Relaxed structures: BiRu3O6

In BiRu3O6, one Ru atom in 9 (site 2 of 3) was replaced by Fe or Pb. All runs used one cell of 30 atoms, in which the atoms and the lattice relaxed.

BiRu3O6 (R3), relaxed in r2SCAN+rVV10:
{"group": "R3", "cell": {"a": 5.534, "c": 12.877}, "sites": [["Bi", "3a", 0, 0, 0.4829], ["O", "9b", 0.0107, 0.3578, 0.9615], ["O", "9b", 0.0698, 0.7203, 0.7813], ["Ru", "3a", 0, 0, 0.0213], ["Ru", "3a", 0, 0, 0.2174], ["Ru", "3a", 0, 0, 0.7037]]}

Fe substituting for Ru (site 2 of 3) in BiRu3O6 (R3), 1 in 9, spin-polarized, relaxed in r2SCAN (doubtful: the cells may be in different spin or electronic states, so their differences needn't come from the stated change):
30
Lattice="-2.715 -4.7025 0 5.43 0 0 0 0 13.6473" pbc="T T T"
Ru 0 0 0.278
Ru 0 -3.135 0.507
O 1.164 -4.444 1.565
O -1.716 -3.488 1.565
O 0.552 -1.473 1.565
Bi 2.715 -1.568 2.092
Ru 0 0 3
O 1.899 -3.146 4.006
O 4.49 -1.485 4.006
O 1.756 -0.072 4.006
Ru 0 -3.135 4.829
Ru 2.715 -1.568 5.033
O 0.561 -4.624 6.087
O -1.57 -2.877 6.087
O 1.009 -1.904 6.087
Bi 0 0 6.747
Ru 0 -3.135 7.473
O -0.991 -4.596 8.49
O 1.761 -3.263 8.49
O -0.77 -1.546 8.49
Ru 2.715 -1.568 9.351
Fe 0 0 9.715
O 3.27 -3.055 10.667
O 1.149 -1.304 10.667
O 3.726 -0.343 10.667
Bi 0 -3.135 11.27
Ru 2.715 -1.568 12.045
O 1.801 -3.029 13.134
O 4.438 -1.628 13.134
O 1.906 -0.045 13.134

Fe substituting for Ru (site 2 of 3) in BiRu3O6 (R3), 1 in 9, spin-polarized, relaxed in PBEsol:
30
Lattice="-2.7353 -4.7378 0 5.4707 0 0 0 0 13.0948" pbc="T T T"
Ru 0 0 0.297
Ru 0 -3.159 0.466
O 1.157 -4.457 1.506
O -1.703 -3.511 1.506
O 0.546 -1.507 1.506
Bi 2.735 -1.579 1.917
Ru 0 0 2.873
O 1.915 -3.194 3.845
O 4.544 -1.483 3.845
O 1.747 -0.061 3.845
Ru 0 -3.159 4.622
Ru 2.735 -1.579 4.81
O 0.57 -4.662 5.824
O -1.587 -2.9 5.824
O 1.017 -1.913 5.824
Bi 0 0 6.394
Ru 0 -3.159 7.182
O -0.941 -4.629 8.19
O 1.744 -3.238 8.19
O -0.803 -1.608 8.19
Ru 2.735 -1.579 8.992
Fe 0 0 9.295
O 3.272 -3.076 10.256
O 1.171 -1.295 10.256
O 3.763 -0.366 10.256
Bi 0 -3.159 10.721
Ru 2.735 -1.579 11.582
O 1.839 -3.035 12.635
O 4.445 -1.628 12.635
O 1.923 -0.075 12.635

Fe substituting for Ru (site 2 of 3) in BiRu3O6 (R3), 1 in 9, spin-polarized, relaxed in r2SCAN+rVV10 (doubtful: the cells may be in different spin or electronic states, so their differences needn't come from the stated change):
30
Lattice="-2.7246 -4.7192 0 5.4492 0 0 0 0 13.3689" pbc="T T T"
Ru 0 0 0.273
Ru 0 -3.146 0.496
O 1.161 -4.457 1.542
O -1.716 -3.496 1.542
O 0.555 -1.485 1.542
Bi 2.725 -1.573 2.013
Ru 0 0 2.941
O 1.905 -3.168 3.928
O 4.515 -1.485 3.928
O 1.753 -0.066 3.928
Ru 0 -3.146 4.734
Ru 2.725 -1.573 4.926
O 0.565 -4.648 5.968
O -1.583 -2.884 5.968
O 1.018 -1.906 5.968
Bi 0 0 6.56
Ru 0 -3.146 7.319
O -0.995 -4.606 8.321
O 1.762 -3.277 8.321
O -0.767 -1.555 8.321
Ru 2.725 -1.573 9.156
Fe 0 0 9.519
O 3.276 -3.069 10.462
O 1.153 -1.303 10.462
O 3.745 -0.347 10.462
Bi 0 -3.146 10.996
Ru 2.725 -1.573 11.81
O 1.809 -3.033 12.872
O 4.447 -1.636 12.872
O 1.918 -0.05 12.872

Pb substituting for Ru (site 2 of 3) in BiRu3O6 (R3), 1 in 9, relaxed in r2SCAN:
30
Lattice="-2.8144 -4.8747 0 5.6288 0 0 0 0 13.2142" pbc="T T T"
Ru 0 0 0.275
Ru 0 -3.25 0.484
O 1.166 -4.649 1.476
O -1.795 -3.56 1.476
O 0.629 -1.54 1.476
Bi 2.814 -1.625 1.971
Ru 0 0 2.749
O 2.044 -3.414 3.967
O 4.749 -1.398 3.967
O 1.651 -0.064 3.967
Ru 0 -3.25 4.677
Ru 2.814 -1.625 4.851
O 0.575 -4.786 5.807
O -1.618 -2.979 5.807
O 1.043 -1.984 5.807
Bi 0 0 5.758
Ru 0 -3.25 7.166
O -0.558 -4.684 8.442
O 1.521 -3.016 8.442
O -0.963 -2.049 8.442
Pb 0 0 9.04
Ru 2.814 -1.625 9.293
Bi 0 -3.25 10.462
O 3.342 -3.102 10.551
O 1.271 -1.343 10.551
O 3.83 -0.429 10.551
Ru 2.814 -1.625 11.862
O 1.829 -3.14 12.797
O 4.619 -1.72 12.797
O 1.995 -0.014 12.797

Pb substituting for Ru (site 2 of 3) in BiRu3O6 (R3), 1 in 9, relaxed in PBEsol:
30
Lattice="-2.798 -4.8462 0 5.5959 0 0 0 0 13.158" pbc="T T T"
Ru 0 0 0.282
Ru 0 -3.231 0.506
O 1.177 -4.605 1.481
O -1.779 -3.563 1.481
O 0.602 -1.524 1.481
Bi 2.798 -1.615 1.917
Ru 0 0 2.777
O 2.006 -3.35 3.911
O 4.696 -1.434 3.911
O 1.692 -0.063 3.911
Ru 0 -3.231 4.605
Ru 2.798 -1.615 4.801
O 0.569 -4.756 5.739
O -1.606 -2.961 5.739
O 1.036 -1.975 5.739
Bi 0 0 5.785
Ru 0 -3.231 7.121
O -0.514 -4.662 8.413
O 1.496 -2.96 8.413
O -0.983 -2.07 8.413
Pb 0 0 9.003
Ru 2.798 -1.615 9.233
Bi 0 -3.231 10.407
O 3.302 -3.059 10.538
O 1.296 -1.33 10.538
O 3.796 -0.457 10.538
Ru 2.798 -1.615 11.868
O 1.815 -3.134 12.77
O 4.604 -1.707 12.77
O 1.974 -0.005 12.77

Pb substituting for Ru (site 2 of 3) in BiRu3O6 (R3), 1 in 9, relaxed in r2SCAN+rVV10:
30
Lattice="-2.8081 -4.8638 0 5.6162 0 0 0 0 13.1079" pbc="T T T"
Ru 0 0 0.263
Ru 0 -3.243 0.49
O 1.164 -4.636 1.467
O -1.789 -3.554 1.467
O 0.625 -1.537 1.467
Bi 2.808 -1.621 1.948
Ru 0 0 2.731
O 2.033 -3.397 3.926
O 4.733 -1.404 3.926
O 1.658 -0.063 3.926
Ru 0 -3.243 4.625
Ru 2.808 -1.621 4.807
Bi 0 0 5.738
O 0.578 -4.778 5.76
O -1.618 -2.975 5.76
O 1.041 -1.975 5.76
Ru 0 -3.243 7.11
O -0.56 -4.677 8.373
O 1.523 -3.01 8.373
O -0.963 -2.04 8.373
Pb 0 0 8.966
Ru 2.808 -1.621 9.217
Bi 0 -3.243 10.416
O 3.334 -3.109 10.468
O 1.257 -1.332 10.468
O 3.834 -0.422 10.468
Ru 2.808 -1.621 11.762
O 1.823 -3.135 12.686
O 4.612 -1.718 12.686
O 1.99 -0.011 12.686
